Relaxed structures from a DFT study of Si on O's site in Cu2O (Pn-3m)

They can include metastable forms and reference structures, such as a clean host or a free molecule. Learned potentials proposed many of the starting structures, and made any amorphous part.

A periodic cell (Cu36O17Si, charge +1, net moment 1 μB), relaxed in DD-RSH-CAM:
54
Lattice="0 -4.2466 -8.4931 -8.4931 0 4.2466 -4.2466 8.4931 0" pbc="T T T"
O -3.085 0.902 -7.392
Cu -4.186 1.951 -6.356
Cu -6.263 4.148 -6.404
Cu -4.064 -2.093 -6.347
Cu -1.983 -0.088 -6.309
Cu -6.322 -0.036 -6.281
O -5.08 -0.988 -5.319
O -5.27 3.022 -5.333
O -9.668 3.207 -5.315
O -0.953 -1.127 -5.221
Cu -4.236 4.225 -4.401
Cu -2.105 -2.195 -4.256
Cu -8.547 4.226 -4.253
Cu -4.084 0.101 -4.233
Cu -10.599 2.036 -4.217
Cu -6.38 2.086 -4.212
Si -8.013 -3 -4.117
Cu -8.162 -0.406 -4.082
Cu -6.044 -1.899 -3.856
O -3.029 1.179 -3.164
O -7.492 5.286 -3.202
O -7.446 1.12 -3.087
Cu -10.954 4.295 -2.514
Cu -4.426 6.219 -2.289
Cu -2.193 -0.109 -2.162
Cu -8.572 2.226 -2.16
Cu -6.415 4.179 -2.171
Cu -4.183 2.161 -2.134
Cu -8.464 6.379 -2.092
Cu -8.066 -2.009 -2.044
Cu -6.298 0.123 -2.041
O -9.714 3.355 -1.269
O -5.683 6.999 -1.231
O -5.292 3.173 -1.089
O -5.199 -0.972 -1.022
Cu -10.585 2.253 -0.084
Cu -10.58 6.46 -0.059
Cu -8.448 0.023 0.044
Cu -6.352 2.128 -0.007
Cu -1.914 2.13 0.016
Cu -8.646 4.224 -0.04
Cu -4.194 4.165 0.003
Cu -6.609 6.083 0.037
Cu -4.128 0.06 0.051
Cu -4.367 7.601 0.066
O -11.724 5.383 0.86
O -3.01 1.09 1.078
O -7.467 1.171 1.122
O -7.603 5.103 1.223
Cu -10.728 4.365 2.008
Cu -8.533 2.296 2.129
Cu -8.604 6.339 2.164
Cu -6.599 0.167 2.419
O -9.677 3.362 3.095

A periodic cell (Cu36O17Si), relaxed in DD-RSH-CAM:
54
Lattice="0 -4.2466 -8.4931 -8.4931 0 4.2466 -4.2466 8.4931 0" pbc="T T T"
O -0.576 -3.393 -8.01
O -3.216 1.109 -7.428
Cu -4.039 -2.274 -6.588
Cu -6.559 4.427 -6.601
Cu -2.151 0.013 -6.375
Cu -4.346 2.184 -6.416
O -4.903 -0.845 -5.628
O -5.526 3.216 -5.428
O -9.62 3.171 -5.297
O -1.138 -1.002 -5.214
Cu -6.183 -1.808 -4.676
Cu -2.273 -2.098 -4.256
Cu -4.143 0.156 -4.302
Cu -6.448 2.113 -4.282
Cu -4.394 4.104 -4.261
Cu -8.603 4.294 -4.271
Cu -10.63 2.121 -4.215
Cu -2.13 2.161 -4.197
Cu -8.503 -0.052 -4.148
Si -7.592 -2.892 -3.405
O -7.611 5.356 -3.186
O -7.381 1.003 -3.135
O -3.243 1.206 -3.084
Cu -4.394 6.13 -2.316
Cu -2.283 -0.043 -2.155
Cu -4.352 -2.053 -2.065
Cu -8.49 2.074 -2.121
Cu -6.546 4.258 -2.128
Cu -6.34 -0.022 -2.012
Cu -4.349 2.19 -2.02
Cu -10.845 4.449 -1.701
O -5.588 7.105 -1.356
Cu -8.254 -2.236 -1.347
O -9.59 3.145 -1.107
O -5.466 3.237 -1.022
O -5.244 -0.962 -0.877
Cu -4.097 7.753 -0.288
Cu -6.559 6.243 -0.082
Cu -8.562 4.179 0.017
Cu -4.272 4.232 0.008
Cu -8.583 0.072 0.105
Cu -2.375 1.968 0.091
Cu -6.458 2.142 0.079
Cu -10.506 6.373 0.149
Cu -4.164 0.219 0.212
O -11.67 5.156 0.98
O -7.536 5.256 1.108
O -7.512 1.113 1.186
Cu -6.224 4.34 2.005
Cu -6.443 0.038 2.212
Cu -10.673 4.2 2.181
Cu -8.529 6.374 2.153
Cu -8.592 2.189 2.252
O -9.692 3.219 3.345

A periodic cell (Cu36O17Si, charge -1, net moment 1 μB), relaxed in DD-RSH-CAM:
54
Lattice="0 -4.2466 -8.4931 -8.4931 0 4.2466 -4.2466 8.4931 0" pbc="T T T"
O -3.244 1.216 -7.537
Cu -4.166 -2.059 -6.475
Cu -4.266 2.239 -6.386
Cu -2.337 0.2 -6.336
Cu -6.318 4.271 -6.29
O -5.283 -0.959 -5.573
O -9.423 3.203 -5.296
O -5.309 3.192 -5.211
O -1.47 -0.727 -5.043
Cu -3.953 4.533 -4.81
Cu -6.32 -2.154 -4.507
Cu -8.291 -4.105 -4.269
Cu -8.508 0.001 -4.335
Cu -4.378 -0.007 -4.287
Cu -10.548 2.203 -4.254
Cu -6.348 2.103 -4.222
Cu -8.384 4.232 -4.178
Cu -2.314 -2.003 -4.066
Cu -2.14 1.924 -4.036
O -7.38 0.969 -3.268
O -3.374 0.96 -3.089
O -7.43 5.303 -3.032
Si -7.187 -3.009 -2.645
Cu -6.624 -0.629 -2.417
Cu -9.113 6.032 -2.329
Cu -2.192 0.008 -2.051
Cu -4.326 2.093 -2.063
Cu -6.346 4.245 -2.062
Cu -4.206 6.449 -2.144
Cu -8.318 1.864 -2.021
Cu -8.885 -1.825 -1.879
Cu -10.304 3.788 -1.81
O -5.215 7.541 -1.085
O -5.212 -0.951 -0.961
O -5.304 3.189 -1.013
O -9.243 2.691 -0.699
Cu -4.231 4.317 -0.06
Cu -6.313 6.489 -0.077
Cu -2.04 2.172 -0.019
Cu -10.593 6.491 -0.029
Cu -8.575 0.056 0.138
Cu -4.152 0.072 0.06
Cu -6.304 2.078 0.052
Cu -8.37 4.103 0.071
O -7.434 5.426 0.909
O -11.64 5.418 1.03
O -7.339 1.005 1.131
O -3.041 1.108 1.085
Cu -6.353 4.375 1.942
Cu -10.631 4.304 2.06
Cu -8.413 6.423 2.074
Cu -6.288 -0.028 2.18
Cu -8.423 2.092 2.168
O -9.568 3.218 3.074

A periodic cell (Cu36O17Si, charge +1, atomic moments summing to 0.9 μB), relaxed in r2SCAN:
54
Lattice="0 -4.2466 -8.4931 -8.4931 0 4.2466 -4.2466 8.4931 0" pbc="T T T"
O -3.13 1.116 -7.505
Cu -4.133 -2.11 -6.355
Cu -4.214 2.13 -6.405
Cu -6.267 4.248 -6.333
Cu -2.225 0.127 -6.231
O -9.382 3.044 -5.487
O -5.323 3.071 -5.254
O -5.215 -1.127 -5.208
O -1.333 -0.878 -4.972
Cu -6.038 -2.689 -4.395
Cu -10.497 2.074 -4.363
Cu -8.534 -0.015 -4.309
Cu -2.195 2.209 -4.309
Cu -12.094 4.079 -4.349
Cu -8.454 4.103 -4.283
Cu -4.186 -0.009 -4.153
Cu -6.452 2.072 -4.184
Cu -4.298 4.197 -4.192
Cu -2.327 -2.07 -3.998
Si -8.062 -2.317 -3.423
O -7.608 1.093 -3.123
O -3.062 1.056 -3.125
O -7.613 5.211 -3.075
Cu -8.729 2.231 -2.153
Cu -10.973 4.711 -2.179
Cu -4.451 -2.146 -2.101
Cu -6.512 0.028 -2.078
Cu -4.163 2.138 -2.123
Cu -6.443 4.21 -2.064
Cu -2.022 0.02 -1.975
Cu -4.304 6.418 -1.973
Cu -8.579 -2.213 -1.322
O -9.864 3.39 -1.233
O -5.271 3.179 -1.087
O -5.34 -0.941 -1.017
O -5.223 7.513 -0.805
Cu -1.988 2.158 -0.067
Cu -8.636 4.244 -0.14
Cu -4.099 0.047 -0.041
Cu -6.317 2.119 -0.003
Cu -4.231 4.258 -0.007
Cu -10.668 6.451 0.027
Cu -6.304 6.303 0.08
Cu -8.608 0.154 0.178
O -7.346 5.03 0.941
O -7.358 1.115 1.111
O -3.025 1.104 1.063
O -11.814 5.415 1.067
Cu -6.23 -0.056 2.018
Cu -10.681 4.273 1.96
Cu -8.348 6.154 1.996
Cu -6.271 4.071 2.108
Cu -8.125 1.92 2.713
O -9.574 3.246 2.963

A periodic cell (Cu36O17Si, charge +1, atomic moments summing to 0.9 μB), relaxed in r2SCAN:
54
Lattice="0 -4.2466 -8.4931 -8.4931 0 4.2466 -4.2466 8.4931 0" pbc="T T T"
O -3.281 1.239 -7.386
O -3.114 -3.07 -7.226
Cu -2.173 0.14 -6.385
Cu -4.346 2.256 -6.256
Cu -4.316 -2.114 -6.179
Cu -6.396 -0.129 -6.216
Cu -6.356 4.276 -6.163
O -1.087 -1.02 -5.442
O -9.55 3.189 -5.35
O -5.531 -1.279 -5.059
O -5.421 3.142 -5.015
Cu -4.016 4.581 -4.858
Cu -2.127 -2.08 -4.311
Cu -10.712 2.252 -4.259
Cu -6.809 -2.532 -4.216
Cu -8.505 -0.146 -4.18
Cu -4.385 -0.069 -4.235
Cu -8.545 4.27 -4.236
Cu -6.479 2.044 -4.041
O -3.232 1.142 -3.393
O -7.449 5.34 -3.21
O -7.548 0.938 -3.033
Si -12.535 4.638 -2.952
Cu -2.25 -0.056 -2.393
Cu -4.333 6.189 -2.312
Cu -4.219 2.148 -2.204
Cu -4.186 -2.033 -2.108
Cu -8.575 2.175 -2.112
Cu -6.37 4.262 -2.147
Cu -7.975 -1.821 -1.987
Cu -6.293 0.056 -2.005
Cu -10.438 4.917 -2.005
O -5.556 7.214 -1.395
O -9.579 3.395 -1.173
O -5.212 3.243 -1.105
O -5.136 -0.932 -0.955
Cu -8.549 0.082 -0.124
Cu -10.611 2.246 -0.141
Cu -6.283 2.183 -0.051
Cu -6.421 6.224 -0.103
Cu -8.444 4.258 0.01
Cu -4.227 4.354 -0.004
Cu -1.994 2.079 0.119
Cu -10.48 6.453 0.084
Cu -4.12 0.123 0.151
O -7.384 1.075 0.922
O -11.582 5.246 0.988
O -7.344 5.233 1.152
Cu -6.325 0.029 2.033
Cu -8.468 2.084 2.032
Cu -10.603 4.158 2.088
Cu -8.446 6.339 2.138
O -9.536 3.098 3.156
Cu -8.421 -0.065 3.419

A periodic cell (Cu36O17Si, charge -1, atomic moments summing to 0.9 μB), relaxed in r2SCAN:
54
Lattice="0 -4.2466 -8.4931 -8.4931 0 4.2466 -4.2466 8.4931 0" pbc="T T T"
O -3.257 1.167 -7.467
Cu -5.62 4.644 -6.6
Cu -4.085 -2.117 -6.414
Cu -4.421 2.164 -6.405
Cu -6.258 -0.042 -6.323
Cu -2.225 0.256 -6.248
O -9.608 3.168 -5.446
O -5.09 -1.036 -5.328
O -5.518 3.149 -5.288
O -1.287 -0.651 -4.957
Cu -10.739 2.195 -4.363
Cu -6.607 2.082 -4.307
Cu -8.542 4.196 -4.324
Cu -4.344 4.214 -4.321
Cu -2.197 -2.051 -4.177
Cu -4.138 0.095 -4.244
Cu -6.002 -2.202 -4.139
Cu -8.218 -0.764 -3.843
Si -7.881 -3.049 -3.282
O -7.648 1.023 -3.25
O -3.107 1.164 -3.157
O -7.479 5.256 -3.234
Cu -10.249 4.584 -2.411
Cu -4.25 6.137 -2.302
Cu -4.217 -2.045 -2.158
Cu -2.164 -0.079 -2.169
Cu -8.611 2.181 -2.207
Cu -6.418 4.195 -2.177
Cu -6.456 0.133 -2.143
Cu -4.203 2.164 -2.105
Cu -8.606 -1.837 -1.599
O -5.556 7.005 -1.346
O -9.649 3.3 -1.167
O -5.292 -0.905 -1.132
O -5.309 3.208 -1.1
Cu -4.44 7.982 -0.166
Cu -2.207 2.195 -0.093
Cu -10.704 2.28 -0.061
Cu -6.521 6.105 -0.079
Cu -10.597 6.432 -0.141
Cu -4.235 0.058 0.027
Cu -6.361 2.229 0.031
Cu -8.566 4.25 -0.025
Cu -4.187 4.219 -0.036
Cu -8.534 0.322 0.195
O -11.575 5.225 0.862
O -3.075 1.005 1.065
O -7.425 1.342 1.205
O -7.467 5.144 1.159
Cu -6.344 0.094 2.022
Cu -10.523 4.237 2.025
Cu -8.566 6.278 2.079
Cu -8.281 1.681 2.938
O -9.529 3.241 3.17
